Relaxed structures: Cu2HgSiSeTe3

Films of Cu2HgSiSeTe3 with (010) faces were cut to different thicknesses. Each has the bulk's composition, and bare surfaces. Indices refer to the conventional cell of the ordered crystal (Cm). On the tetragonal axes of the simpler crystal in which Se and Te aren't told apart, (010) is of the type {110}. The in-plane lattice was held at the bulk's, and all atoms relaxed.

Cu2HgSiSeTe3 (Cm), relaxed in HSE06:
{"group": "Cm", "cell": {"a": 8.549, "b": 8.6, "c": 7.193, "beta": 125.76}, "sites": [["Cu", "4b", 0.0035, 0.2358, 0.9987], ["Hg", "2a", 0.4994, 0, 0.5077], ["Se", "2a", 0.4019, 0.5, 0.7644], ["Si", "2a", 0.4976, 0.5, 0.5234], ["Te", "2a", 0.3636, 0, 0.7864], ["Te", "4b", 0.3735, 0.2737, 0.2463]]}

The (010) surface of Cu2HgSiSeTe3 (Cm), 4.3 Å film, relaxed in r2SCAN:
8
Lattice="7.2447 0.0069 0 -2.1147 6.842 0 0 0 17.021" pbc="T T F"
Te 2.238 5.291 6.407
Cu 3.298 3.251 7.295
Te 1.218 0.521 8.51
Se 4.604 1.744 8.51
Hg 4.524 5.386 8.51
Si 1.43 6.463 8.51
Cu 3.298 3.251 9.726
Te 2.238 5.291 10.614

The (010) surface of Cu2HgSiSeTe3 (Cm), 4.3 Å film, relaxed in PBEsol:
8
Lattice="7.1903 0 0 -2.1053 6.7846 0 0 0 17.021" pbc="T T F"
Te 2.248 5.234 6.412
Cu 3.251 3.182 7.301
Te 1.217 0.56 8.51
Se 4.588 1.722 8.51
Hg 4.431 5.402 8.51
Si 1.413 6.392 8.51
Cu 3.251 3.182 9.72
Te 2.248 5.234 10.609

The (010) surface of Cu2HgSiSeTe3 (Cm), 4.3 Å film, relaxed in HSE06:
8
Lattice="7.2763 -0.0217 0 -2.1509 6.8634 0 0 0 17.021" pbc="T T F"
Te 2.306 5.308 6.437
Cu 3.233 3.153 7.263
Te 1.273 0.531 8.51
Se 4.606 1.713 8.51
Hg 4.442 5.533 8.51
Si 1.428 6.47 8.51
Cu 3.233 3.153 9.758
Te 2.306 5.308 10.584

The (010) surface of Cu2HgSiSeTe3 (Cm), 8.5 Å film, relaxed in r2SCAN:
16
Lattice="7.2447 0.0069 0 -2.1147 6.842 0 0 0 21.2733" pbc="T T F"
Te 2.574 6.015 6.346
Cu 2.877 3.919 7.546
Te -1.124 6.394 8.09
Si 1.402 6.822 8.357
Se 3.693 2.26 8.866
Hg -1.015 3.876 9.04
Te 2.604 5.666 10.342
Cu 5.044 6.506 10.447
Cu 2.479 3.081 10.826
Te 0.039 2.242 10.931
Hg 3.665 0.458 12.233
Se -0.987 5.677 12.408
Si 6.081 3.405 12.917
Te 3.556 2.977 13.183
Cu 0.312 0.495 13.727
Te 0.009 2.59 14.927

The (010) surface of Cu2HgSiSeTe3 (Cm), 8.5 Å film, relaxed in PBEsol:
16
Lattice="7.1903 0 0 -2.1053 6.7846 0 0 0 21.2733" pbc="T T F"
Te 2.687 6.003 6.443
Cu 2.93 3.955 7.712
Te -1.14 6.331 8.032
Si 1.383 6.72 8.409
Se 3.645 2.227 8.98
Hg -1.162 3.824 9.028
Te 2.574 5.596 10.404
Cu 4.978 6.427 10.368
Te 0.032 2.203 10.869
Cu 2.435 3.034 10.906
Hg 3.485 0.432 12.245
Se -1.003 5.62 12.293
Si 6.031 3.328 12.864
Te 3.508 2.939 13.242
Cu 0.388 0.562 13.561
Te 0.145 2.611 14.831

The (010) surface of Cu2HgSiSeTe3 (Cm), 8.5 Å film, relaxed in HSE06:
16
Lattice="7.2763 -0.0217 0 -2.1509 6.8634 0 0 0 21.2733" pbc="T T F"
Te 2.599 6.097 6.306
Cu 2.919 3.896 7.337
Te -1.092 6.345 8.11
Si 1.424 6.815 8.333
Se 3.642 2.257 8.781
Hg -1.186 3.81 9.032
Te 2.594 5.72 10.338
Cu 5.06 6.535 10.463
Cu 2.498 3.114 10.811
Te 0.031 2.299 10.935
Hg 3.528 0.367 12.241
Se -1.072 5.699 12.492
Si 6.137 3.372 12.94
Te 3.622 2.902 13.163
Cu 0.356 0.475 13.936
Te 0.037 2.676 14.967

The (010) surface of Cu2HgSiSeTe3 (Cm), 12.8 Å film, relaxed in r2SCAN:
24
Lattice="7.2447 0.0069 0 -2.1147 6.842 0 0 0 25.5255" pbc="T T F"
Te 2.527 5.945 6.306
Cu 2.517 4.282 8.117
Te -1.048 6.389 8.276
Si 1.495 6.776 8.342
Se 3.733 2.311 8.515
Hg 6.001 3.76 8.916
Te 2.704 5.881 10.42
Cu 2.671 3.301 10.459
Cu 5.173 6.656 10.619
Te 0.251 2.391 10.821
Te 3.765 2.756 12.763
Si -1.027 3.459 12.763
Se -1.209 5.788 12.763
Hg 1.382 6.727 12.763
Te 0.251 2.391 14.704
Cu 5.173 6.656 14.906
Cu 2.671 3.301 15.066
Te 2.704 5.881 15.105
Hg 6.001 3.76 16.609
Se 3.733 2.311 17.011
Te -1.048 6.389 17.25
Si 1.495 6.776 17.183
Cu 2.517 4.282 17.408
Te 2.527 5.945 19.219

The (010) surface of Cu2HgSiSeTe3 (Cm), 12.8 Å film, relaxed in PBEsol:
24
Lattice="7.1903 0 0 -2.1053 6.7846 0 0 0 25.5255" pbc="T T F"
Te 2.582 5.918 6.385
Cu 2.469 4.302 8.223
Te -1.063 6.317 8.295
Si 1.479 6.701 8.409
Se 3.679 2.31 8.51
Hg 5.907 3.702 8.984
Cu 2.672 3.262 10.483
Te 2.689 5.831 10.491
Cu 5.135 6.576 10.63
Te 0.279 2.35 10.817
Te 3.727 2.717 12.763
Si -0.998 3.405 12.763
Se -1.238 5.748 12.763
Hg 1.289 6.667 12.763
Te 0.279 2.35 14.709
Cu 5.135 6.576 14.895
Cu 2.672 3.262 15.043
Te 2.689 5.831 15.034
Hg 5.907 3.702 16.541
Se 3.679 2.31 17.015
Si 1.479 6.701 17.117
Te -1.063 6.317 17.231
Cu 2.469 4.302 17.302
Te 2.582 5.918 19.14
